Relaxed structures: Cu2O

In Cu2O, every Cu atom was replaced by Li, Ag or In. Each began in the structure of Cu2O, and the atoms and the lattice relaxed within its symmetry.

Cu2O (Pn-3m), relaxed in r2SCAN+rVV10 (VASP):
{"group": "Pn-3m", "origin": 2, "cell": {"a": 4.244}, "sites": [["Cu", "4c", 0, 0, 0.5], ["O", "2a", 0.25, 0.25, 0.25]]}

Li2O (Pn-3m), unstable to distortion according to a learned potential, relaxed in PBE (GPAW):
{"group": "Pn-3m", "origin": 2, "cell": {"a": 4.223}, "sites": [["Li", "4c", 0, 0, 0.5], ["O", "2a", 0.25, 0.25, 0.25]]}

Li2O (Pn-3m), unstable to distortion according to a learned potential, relaxed in r2SCAN+rVV10 (VASP):
{"group": "Pn-3m", "origin": 2, "cell": {"a": 4.138}, "sites": [["Li", "4c", 0, 0, 0.5], ["O", "2a", 0.25, 0.25, 0.25]]}

Li2O (Pn-3m), unstable to distortion according to a learned potential, relaxed in PBEsol (SIESTA):
{"group": "Pn-3m", "origin": 2, "cell": {"a": 4.164}, "sites": [["Li", "4c", 0, 0, 0.5], ["O", "2a", 0.25, 0.25, 0.25]]}

Ag2O (Pn-3m), relaxed in r2SCAN+rVV10 (VASP):
{"group": "Pn-3m", "origin": 2, "cell": {"a": 4.728}, "sites": [["Ag", "4c", 0, 0, 0.5], ["O", "2a", 0.25, 0.25, 0.25]]}

In2O (Pn-3m), unstable to distortion according to a learned potential, relaxed in r2SCAN+rVV10 (VASP):
{"group": "Pn-3m", "origin": 2, "cell": {"a": 5.01}, "sites": [["In", "4c", 0, 0, 0.5], ["O", "2a", 0.25, 0.25, 0.25]]}

In2O (Pn-3m), unstable to distortion according to a learned potential, relaxed in PBEsol (SIESTA):
{"group": "Pn-3m", "origin": 2, "cell": {"a": 5.065}, "sites": [["In", "4c", 0, 0, 0.5], ["O", "2a", 0.25, 0.25, 0.25]]}
